Relaxed structures: C7H5P

A uniaxial stress strained C7H5P along [010]. Positive strain is tensile. The atoms and the rest of the lattice relaxed, so that the only stress is the imposed one.

C7H5P (Pc), -0.5% uniaxial strain along [010], relaxed in rVV10:
{"group": "Pc", "cell": {"a": 3.899, "b": 5.685, "c": 13.868, "beta": 94.1}, "sites": [["C", "2a", 0.0717, 0.0277, 0.1829], ["C", "2a", 0.2146, 0.2701, 0.563], ["C", "2a", 0.2166, 0.1903, 0.6592], ["C", "2a", 0.3717, 0.3351, 0.7345], ["C", "2a", 0.5082, 0.4649, 0.7954], ["C", "2a", 0.8912, 0.1346, 0.0149], ["C", "2a", 0.9175, 0.1806, 0.1138], ["H", "2a", 0.0815, 0.0785, 0.2588], ["H", "2a", 0.3316, 0.4408, 0.5504], ["H", "2a", 0.6359, 0.4168, 0.3464], ["H", "2a", 0.7649, 0.2634, 0.9658], ["H", "2a", 0.8124, 0.3446, 0.1402], ["P", "2a", 0.044, 0.1189, 0.4617]]}

C7H5P (Pc), -0.5% uniaxial strain along [010], relaxed in r2SCAN+D3(BJ):
{"group": "Pc", "cell": {"a": 3.899, "b": 5.674, "c": 13.977, "beta": 93.67}, "sites": [["C", "2a", 0.0729, 0.0275, 0.1823], ["C", "2a", 0.2135, 0.2696, 0.5637], ["C", "2a", 0.2152, 0.1901, 0.6586], ["C", "2a", 0.3675, 0.3349, 0.7327], ["C", "2a", 0.501, 0.4635, 0.7929], ["C", "2a", 0.8961, 0.1336, 0.0168], ["C", "2a", 0.922, 0.1801, 0.1144], ["H", "2a", 0.0823, 0.0779, 0.2571], ["H", "2a", 0.3292, 0.4398, 0.5514], ["H", "2a", 0.6254, 0.4194, 0.3437], ["H", "2a", 0.7721, 0.2628, 0.9689], ["H", "2a", 0.8192, 0.3441, 0.1403], ["P", "2a", 0.0454, 0.1191, 0.4644]]}

C7H5P (Pc), +0.5% uniaxial strain along [010], relaxed in rVV10:
{"group": "Pc", "cell": {"a": 3.884, "b": 5.742, "c": 13.832, "beta": 94.08}, "sites": [["C", "2a", 0.0753, 0.0268, 0.1831], ["C", "2a", 0.2101, 0.2695, 0.5626], ["C", "2a", 0.216, 0.1904, 0.6591], ["C", "2a", 0.3706, 0.3351, 0.7343], ["C", "2a", 0.5065, 0.4647, 0.795], ["C", "2a", 0.8916, 0.1339, 0.015], ["C", "2a", 0.9216, 0.1794, 0.1143], ["H", "2a", 0.088, 0.0771, 0.2593], ["H", "2a", 0.3242, 0.4394, 0.5497], ["H", "2a", 0.6334, 0.4172, 0.3461], ["H", "2a", 0.7659, 0.2624, 0.9661], ["H", "2a", 0.8197, 0.3427, 0.1409], ["P", "2a", 0.0388, 0.1186, 0.4614]]}

C7H5P (Pc), +0.5% uniaxial strain along [010], relaxed in r2SCAN+D3(BJ):
{"group": "Pc", "cell": {"a": 3.879, "b": 5.731, "c": 13.971, "beta": 94.18}, "sites": [["C", "2a", 0.0743, 0.0266, 0.1825], ["C", "2a", 0.2111, 0.2671, 0.5635], ["C", "2a", 0.2141, 0.1895, 0.6587], ["C", "2a", 0.3656, 0.3349, 0.7328], ["C", "2a", 0.4985, 0.4643, 0.7928], ["C", "2a", 0.8982, 0.135, 0.0167], ["C", "2a", 0.9248, 0.1796, 0.1145], ["H", "2a", 0.0844, 0.0755, 0.2575], ["H", "2a", 0.3252, 0.4362, 0.5512], ["H", "2a", 0.6218, 0.418, 0.3435], ["H", "2a", 0.7756, 0.2643, 0.9688], ["H", "2a", 0.8238, 0.3423, 0.1406], ["P", "2a", 0.0443, 0.1157, 0.4641]]}

C7H5P (Pc), +1% uniaxial strain along [010], relaxed in rVV10:
{"group": "Pc", "cell": {"a": 3.878, "b": 5.771, "c": 13.808, "beta": 93.8}, "sites": [["C", "2a", 0.076, 0.0241, 0.1832], ["C", "2a", 0.2086, 0.2717, 0.5625], ["C", "2a", 0.2154, 0.1925, 0.6591], ["C", "2a", 0.37, 0.3364, 0.7342], ["C", "2a", 0.506, 0.465, 0.795], ["C", "2a", 0.8922, 0.1306, 0.015], ["C", "2a", 0.9227, 0.1761, 0.1144], ["H", "2a", 0.0892, 0.0745, 0.2594], ["H", "2a", 0.3217, 0.4412, 0.5495], ["H", "2a", 0.6335, 0.4178, 0.3461], ["H", "2a", 0.7671, 0.2585, 0.9662], ["H", "2a", 0.8216, 0.339, 0.1411], ["P", "2a", 0.0378, 0.1214, 0.4613]]}

C7H5P (Pc), +1% uniaxial strain along [010], relaxed in r2SCAN+D3(BJ):
{"group": "Pc", "cell": {"a": 3.875, "b": 5.76, "c": 13.943, "beta": 94.04}, "sites": [["C", "2a", 0.0773, 0.0261, 0.1826], ["C", "2a", 0.2079, 0.2677, 0.5633], ["C", "2a", 0.2143, 0.1898, 0.6586], ["C", "2a", 0.3662, 0.3347, 0.7326], ["C", "2a", 0.4988, 0.4637, 0.7926], ["C", "2a", 0.8968, 0.1334, 0.0169], ["C", "2a", 0.927, 0.1784, 0.1148], ["H", "2a", 0.0902, 0.0754, 0.2577], ["H", "2a", 0.3202, 0.4365, 0.5507], ["H", "2a", 0.6221, 0.4189, 0.3432], ["H", "2a", 0.7736, 0.2621, 0.969], ["H", "2a", 0.8281, 0.341, 0.141], ["P", "2a", 0.0392, 0.1171, 0.464]]}

C7H5P (Pc), +1% uniaxial strain along [010], other dimensions held, relaxed in rVV10:
{"group": "Pc", "cell": {"a": 3.889, "b": 5.771, "c": 13.853, "beta": 94.11}, "sites": [["C", "2a", 0.0754, 0.0234, 0.1832], ["C", "2a", 0.209, 0.2708, 0.5625], ["C", "2a", 0.2154, 0.1927, 0.659], ["C", "2a", 0.37, 0.3371, 0.7339], ["C", "2a", 0.5061, 0.4659, 0.7945], ["C", "2a", 0.8924, 0.1314, 0.0154], ["C", "2a", 0.9224, 0.1759, 0.1146], ["H", "2a", 0.0882, 0.0729, 0.2593], ["H", "2a", 0.3225, 0.4399, 0.5494], ["H", "2a", 0.6332, 0.4167, 0.3455], ["H", "2a", 0.7675, 0.2599, 0.9668], ["H", "2a", 0.8211, 0.3384, 0.1414], ["P", "2a", 0.0384, 0.1197, 0.4616]]}

C7H5P (Pc), +1% uniaxial strain along [010], other dimensions held, relaxed in r2SCAN+D3(BJ):
{"group": "Pc", "cell": {"a": 3.889, "b": 5.76, "c": 13.966, "beta": 94.06}, "sites": [["C", "2a", 0.0777, 0.0256, 0.1825], ["C", "2a", 0.2073, 0.2683, 0.5634], ["C", "2a", 0.2146, 0.1902, 0.6585], ["C", "2a", 0.3671, 0.3347, 0.7324], ["C", "2a", 0.5002, 0.4633, 0.7923], ["C", "2a", 0.8956, 0.1322, 0.0171], ["C", "2a", 0.9267, 0.1775, 0.1148], ["H", "2a", 0.0912, 0.0751, 0.2575], ["H", "2a", 0.3196, 0.437, 0.5509], ["H", "2a", 0.6239, 0.4198, 0.3429], ["H", "2a", 0.7719, 0.2606, 0.9694], ["H", "2a", 0.828, 0.34, 0.141], ["P", "2a", 0.0377, 0.1182, 0.4643]]}
